Relaxed structures: CoPdNi

Biaxial strain was applied to CoPdNi in the (001) plane. Positive strain is tensile. Indices refer to the conventional cell of the ordered crystal (Imm2). The atoms and the rest of the lattice relaxed, so that the only stress is the imposed one.

CoPdNi (Imm2), spin-polarized, relaxed in SOGGA (VASP):
{"group": "Imm2", "cell": {"a": 2.581, "b": 3.532, "c": 7.765}, "sites": [["Co", "2a", 0, 0, 0.3409], ["Ni", "2a", 0, 0, 0.9922], ["Pd", "2a", 0, 0, 0.6669]]}

CoPdNi (Imm2), -1.6% biaxial strain in the (001) plane, spin-polarized, relaxed in PBEsol (VASP) (doubtful: differences from other cells or methods may come from unequal k-meshes, smearings or other settings):
{"group": "Imm2", "cell": {"a": 2.548, "b": 3.481, "c": 7.927}, "sites": [["Co", "2a", 0, 0, 0.3436], ["Ni", "2a", 0, 0, 0.9894], ["Pd", "2a", 0, 0, 0.667]]}

CoPdNi (Imm2), -0.8% biaxial strain in the (001) plane, spin-polarized, relaxed in PBEsol (VASP):
{"group": "Imm2", "cell": {"a": 2.569, "b": 3.51, "c": 7.861}, "sites": [["Co", "2a", 0, 0, 0.3425], ["Ni", "2a", 0, 0, 0.9906], ["Pd", "2a", 0, 0, 0.667]]}

CoPdNi (Imm2), +0.8% biaxial strain in the (001) plane, spin-polarized, relaxed in PBEsol (VASP):
{"group": "Imm2", "cell": {"a": 2.61, "b": 3.566, "c": 7.743}, "sites": [["Co", "2a", 0, 0, 0.3402], ["Ni", "2a", 0, 0, 0.9929], ["Pd", "2a", 0, 0, 0.6669]]}

CoPdNi (Imm2), +1.6% biaxial strain in the (001) plane, spin-polarized, relaxed in PBEsol (VASP):
{"group": "Imm2", "cell": {"a": 2.631, "b": 3.595, "c": 7.691}, "sites": [["Co", "2a", 0, 0, 0.339], ["Ni", "2a", 0, 0, 0.9941], ["Pd", "2a", 0, 0, 0.6669]]}

CoPdNi (Imm2), +1.6% biaxial strain in the (001) plane, spin-polarized, relaxed in SOGGA (VASP):
{"group": "Imm2", "cell": {"a": 2.622, "b": 3.588, "c": 7.661}, "sites": [["Co", "2a", 0, 0, 0.3387], ["Ni", "2a", 0, 0, 0.9945], ["Pd", "2a", 0, 0, 0.6669]]}

CoPdNi (Imm2), +1.6% biaxial strain in the (001) plane, spin-polarized, relaxed in r2SCAN (VASP):
{"group": "Imm2", "cell": {"a": 2.644, "b": 3.652, "c": 7.754}, "sites": [["Co", "2a", 0, 0, 0.3388], ["Ni", "2a", 0, 0, 0.9942], ["Pd", "2a", 0, 0, 0.667]]}

CoPdNi (Imm2), +1.6% biaxial strain in the (001) plane, other dimensions held, spin-polarized, relaxed in PBEsol (VASP):
{"group": "Imm2", "cell": {"a": 2.631, "b": 3.595, "c": 7.8}, "sites": [["Co", "2a", 0, 0, 0.3404], ["Ni", "2a", 0, 0, 0.9927], ["Pd", "2a", 0, 0, 0.6669]]}
